EuHfCu7 (C2/m)

The starting structure is that of Hf2Co7 (C2/m), with the Hf on one of its sites replaced by Eu, and Co replaced by Cu.

Method
VASP relaxed the atoms and the lattice in PBE+U, with PBE PAW potentials (Cu, Eu, Hf_pv), a 520 eV cutoff, Gaussian smearing of 0.1 eV, U = 6 eV on Eu f and 6×6×2 k-points along the computed cell's own vectors. The spins are collinear and spin–orbit coupling is left out, so no moment has an orbital part. An atom's moment is the part within a sphere round it, so the atoms' moments needn't add up to the cell's. In a test, a search of spin orders like the one below ended with antiparallel spins for three in four known antiferromagnets, and with parallel ones for seven in eight ferromagnets.

Computing times, on virtual CPUs of a shared Intel Xeon server
Method | k-points | Work | Runs | Total CPU time
PBE+U (VASP) | 6×6×2 | 1 cell of 18 atoms, relaxed | 6 | 43 h
A total includes any relaxation, mostly from another method's geometry, and further runs for band edges, spin states, other properties or references, whose cells and meshes can differ.

The PBE+U formation energy is against the pure elements, each relaxed by the same method, and has no fitted corrections. In a test on known compounds, such values lay typically 0.05 eV per atom from measured enthalpies, and over 0.18 in one case of ten. It doesn't show whether the crystal is stable against other compounds.

Structure
The crystal is monoclinic, C2/m (No. 12), with a = 4.997 Å, b = 8.623 Å, c = 12.861 Å, β = 97.9°. These and the sites are of the conventional cell, and the computed one has 18 atoms.

Element | Site | Position | Spin moment in PBE+U (μB)
Cu | 8j | 0.0074, 0.2508, 0.2382 | 0.01
Cu | 8j | 0.2044, 0.1624, 0.0735 | 0.00
Cu | 8j | 0.3247, 0.1757, 0.4175 | 0.00
Cu | 4i | 0.2551, 0, 0.2413 | 0.01
Eu | 4i | 0.1957, 0, 0.6182 | 6.71
Hf | 4i | 0.7178, 0, 0.1059 | 0.03

Results
Net spin moment of the 18-atom cell: PBE+U gives 14.42 μB
Formation energy: PBE+U gives −0.049 eV/atom
Volume: PBE+U gives 15.25 Å³ per atom

In PBE+U the state given has parallel spins, and no gap or one of under 0.1 eV. Its spins started with sizes of 7 μB on Eu. The crystal was first relaxed from a start with parallel spins, and one other pattern of signs was then tried at that geometry. The first state is the one given. The other had antiparallel spins that cancel, and lay 3 meV per atom of Eu above it. So small a difference leaves the true order open. The relaxation kept the symmetry of the atoms and their starting spins. Any distortions of under 0.02 Å were then averaged out.